Relaxed structures: TiCr2

In TiCr2, one Cr atom in 16 was replaced by Cd or In. All runs used one cell of 24 atoms, in which the atoms and the lattice relaxed.

Cd substituting for Cr in TiCr2 (Fd-3m), 1 in 16, relaxed in r2SCAN (VASP):
{"group": "R-3m", "cell": {"a": 9.621, "c": 12.161}, "sites": [["Cd", "3b", 0, 0, 0.5], ["Cr", "9d", 0, 0.5, 0.5], ["Cr", "18f", 0, 0.2494, 0], ["Cr", "18h", 0.0847, 0.1695, 0.677], ["Ti", "6c", 0, 0, 0.1224], ["Ti", "18h", 0.0067, 0.5034, 0.8749]]}

Cd substituting for Cr in TiCr2 (Fd-3m), 1 in 16, relaxed in PBEsol (VASP):
{"group": "R-3m", "cell": {"a": 9.565, "c": 12.11}, "sites": [["Cd", "3b", 0, 0, 0.5], ["Cr", "9d", 0, 0.5, 0.5], ["Cr", "18f", 0, 0.2497, 0], ["Cr", "18h", 0.0843, 0.1687, 0.6766], ["Ti", "6c", 0, 0, 0.1221], ["Ti", "18h", 0.0067, 0.5034, 0.8747]]}

In substituting for Cr in TiCr2 (Fd-3m), 1 in 16, relaxed in r2SCAN (VASP):
{"group": "R-3m", "cell": {"a": 9.636, "c": 12.169}, "sites": [["Cr", "9d", 0, 0.5, 0.5], ["Cr", "18f", 0, 0.2489, 0], ["Cr", "18h", 0.0854, 0.1708, 0.6772], ["In", "3b", 0, 0, 0.5], ["Ti", "6c", 0, 0, 0.1228], ["Ti", "18h", 0.0072, 0.5036, 0.8755]]}

In substituting for Cr in TiCr2 (Fd-3m), 1 in 16, relaxed in PBEsol (VASP):
{"group": "R-3m", "cell": {"a": 9.578, "c": 12.118}, "sites": [["Cr", "9d", 0, 0.5, 0.5], ["Cr", "18f", 0, 0.2492, 0], ["Cr", "18h", 0.0849, 0.1699, 0.6769], ["In", "3b", 0, 0, 0.5], ["Ti", "6c", 0, 0, 0.1224], ["Ti", "18h", 0.0071, 0.5035, 0.8752]]}
